Ti2Mn6B5 (R-3m)

The starting structure is that of Ti8C5 (R-3m), with the Ti on one of its sites replaced by Mn, and C replaced by B.

Method
VASP relaxed the atoms and the lattice in PBE, with PBE PAW potentials (B, Ti_pv, Mn_pv), a 520 eV cutoff, Gaussian smearing of 0.1 eV and 6×6×6 k-points along the computed cell's own vectors. The spins are collinear and spin–orbit coupling is left out, so no moment has an orbital part. An atom's moment is the part within a sphere round it, so the atoms' moments needn't add up to the cell's.

Computing times, on virtual CPUs of a shared Intel Xeon server
Method | k-points | Work | Runs | Total CPU time
PBE (VASP) | 6×6×6 | 1 cell of 13 atoms, relaxed | 7 | 5.1 h
A total includes any relaxation, mostly from another method's geometry, and further runs for band edges, spin states, other properties or references, whose cells and meshes can differ.

The PBE formation energy is against the pure elements, each relaxed by the same method, and has no fitted corrections. In a test on known compounds, such values lay typically 0.05 eV per atom from measured enthalpies, and over 0.18 in one case of ten. It doesn't show whether the crystal is stable against other compounds.

Structure
The crystal is trigonal (R-3m). Its 13-atom cell in extended XYZ format, in Å:
13
Lattice="2.8617 1.6522 4.6257 -2.8617 1.6522 4.6257 0 -3.3044 4.6257" pbc="T T T"
B 0 -1.652 2.313
B 1.431 0.826 2.313
B -1.431 0.826 2.313
B 0 0 6.939
B 0 0 0
Ti 0 0 3.836
Ti 0 0 10.041
Mn -1.474 0.851 5.847
Mn 0 -1.702 5.847
Mn 1.474 0.851 5.847
Mn -1.474 -0.851 8.03
Mn 1.474 -0.851 8.03
Mn 0 1.702 8.03

Spin moments in μB, in the same order of atoms:
PBE: 0.00 0.00 0.00 0.00 0.00 0.00 0.00 0.00 0.00 0.00 0.00 0.00 0.00

Results
Net spin moment of the 13-atom cell: PBE gives 0.00 μB
Formation energy: PBE gives −0.207 eV/atom
Volume: PBE gives 10.09 Å³ per atom

In PBE the state given has no atom with a moment of 0.1 μB or more, and no gap or one of under 0.1 eV. Its spins started with sizes of 4 μB on Mn. The crystal was first relaxed from a start with parallel spins, and two other patterns of signs were then tried at that geometry. Both ended with much the same moments as the first. An order that wasn't tried may lie lower. The relaxation kept the symmetry of the atoms and their starting spins. Any distortions of under 0.02 Å were then averaged out.